Ba2FeH6 (Fm-3m)

This crystal was built from Ba2RuH6 (Fm-3m) by replacing Ru by Fe.

Our DFT code relaxed the cell in HSE06, with our DFT code's soft PAW datasets, plane waves to 420 eV, Gaussian smearing of 0.02 eV. That geometry also served for RPA@r2SCAN (VASP). A copy was also relaxed with r2SCAN (our DFT code).

Computing times, on virtual CPUs of a shared AMD EPYC server
Method | k-points | One run
HSE06 (our DFT code) | 6×6×6 | 29 s on 2 CPUs
HSE06 (VASP) | 3×3×3 | not given
r2SCAN (our DFT code) | 6×6×6 | 18 s on 1 CPU
MS-B86bl (VASP) | 6×6×6 | not given
revTPSS (VASP) | 6×6×6 | not given
TPSSh (VASP) | 3×3×3 | not given
RPA@r2SCAN (VASP) | n/a | not given
PBEsol+DMFT (w2dynamics) | 12×12×12 | not given
One run is the wall time to compute the 9-atom cell from scratch, at fixed geometry with those k-points, plus any analysis of its bands, orbitals and charges, which differs between methods. Semilocal runs correct the energies, forces and stresses of HSE06 (VASP) and TPSSh (VASP) for a coarse k-mesh, and a single run's time leaves them out. The RPA's time for a cell covers about twenty starts of its program, on the primitive cell and several k-meshes, which count as one run. DMFT's k-points and times are for primitive cells, which can have fewer atoms, and one run covers its bands and all the iterations of its loop.

The properties listed below are for a state with no moment on Fe. The RPA's numerical error is about 5 meV per atom in a crystal with a clear gap and 15 in one without, or at times three times that, so it doesn't resolve smaller differences. Its formation energies count from magnetic elements whose own energies can be 0.1 to 0.2 eV per atom off.

data_Ba2FeH6
_symmetry_space_group_name_H-M 'Fm-3m'
_symmetry_Int_Tables_number 225
_cell_length_a 7.823
_cell_length_b 7.823
_cell_length_c 7.823
_cell_angle_alpha 90
_cell_angle_beta 90
_cell_angle_gamma 90
loop_
_atom_site_label
_atom_site_fract_x
_atom_site_fract_y
_atom_site_fract_z
H1 0 0 0.2104
Fe1 0 0 0
Ba1 0.25 0.25 0.25

Fe has 6 H at 1.65 Å.

Method | Band gap (eV) | Formation energy (eV/atom) | Volume per atom (Å³) | Harmonic-mean hole mass (m_e)
HSE06 | 3.39 | −0.510 | 13.30 | n/a
r2SCAN | 1.57 | −0.543 | 13.43 | 7.23
RPA@r2SCAN | n/a | −0.506 | n/a | n/a

In HSE06 the gap is indirect; the valence edge is mainly Fe d. Dynamical mean-field theory (PBEsol+DMFT in w2dynamics; U = 6.6 eV and J = 0.82 eV on Fe d) describes the paramagnet at 600 K. Such results depend on U and J, and a gap is typically 0.6 eV off. The paramagnet is an insulator, whose states are 93% Fe d just below the gap and 46% just above. It has a gap of about 1.0 eV and no large unscreened d moment.

At 0 K, HSE06 finds no imaginary vibration at the zone centre.